GaAl4P2Sb3 (Cm)

The starting structure is that of AlSb (F-43m), with 2/5 of the Sb replaced by P and 1/5 of the Al replaced by Ga in one ordered arrangement.

How was it computed?
The geometry is from HSE06 (our DFT code, 420 eV cutoff) under symmetry constraints. Values from r2SCAN (our DFT code) and the machine-learned potential SevenNet-l3i5 follow a separate relaxation.

Computing times, on virtual CPUs of a shared AMD EPYC server
Method | k-points | One run
HSE06 (our DFT code) | 6×6×6 | 1.9 min on 8 CPUs
HSE06 (VASP) | 4×4×4 | not given
r2SCAN (our DFT code) | 6×6×6 | 2.4 min on 1 CPU
r2SCAN+rVV10 (VASP) | 6×6×6 | not given
OFR2 (VASP) | 6×6×6 | not given
HSE03 (our DFT code) | 4×4×4 | 92 s on 2 CPUs
SevenNet-l3i5 | n/a | under 1 s on 1 CPU
One run is the wall time to compute the 10-atom cell from scratch, at fixed geometry with those k-points, plus any analysis of its bands, orbitals and charges, which differs between methods. Semilocal runs correct the energies, forces and stresses of HSE06 (VASP) and HSE03 (our DFT code) for a coarse k-mesh, and a single run's time leaves them out.

Spin-orbit coupling is left out of the properties listed below, though the crystal holds Sb. The formation energy's elemental references include orthorhombic P.

Where are the atoms?
data_GaAl4P2Sb3
_symmetry_space_group_name_H-M 'Cm'
_symmetry_Int_Tables_number 8
_cell_length_a 13.742
_cell_length_b 4.162
_cell_length_c 10.187
_cell_angle_alpha 90
_cell_angle_beta 119.55
_cell_angle_gamma 90
loop_
_atom_site_label
_atom_site_fract_x
_atom_site_fract_y
_atom_site_fract_z
Al1 0.1816 0 0.7768
Al2 0.4033 0 0.5803
Al3 0.6211 0 0.4256
Al4 0.7999 0 0.2192
P1 0.5965 0 0.6438
P2 0.8076 0 0.4579
Ga1 0.9929 0 0.999
Sb1 0.3909 0 0.8328
Sb2 0.0076 0 0.266
Sb3 0.1984 0 0.0485

What is known of its stability?
At 0 K, PBEsol in our DFT code finds no imaginary vibration at the zone centre.

What does the calculation predict?
Method | Band gap (eV) | Formation energy (eV/atom) | Volume per atom (Å³) | Bulk modulus (GPa)
HSE06 | 1.41 | −0.404 | 25.34 | n/a
r2SCAN | 1.11 | −0.398 | 25.40 | n/a
SevenNet-l3i5 | n/a | −0.307 | 25.93 | 57

In HSE06 the gap is indirect; the valence edge is mainly Sb p. PBEsol in our DFT code disagrees on the band gap, giving 0.74 eV.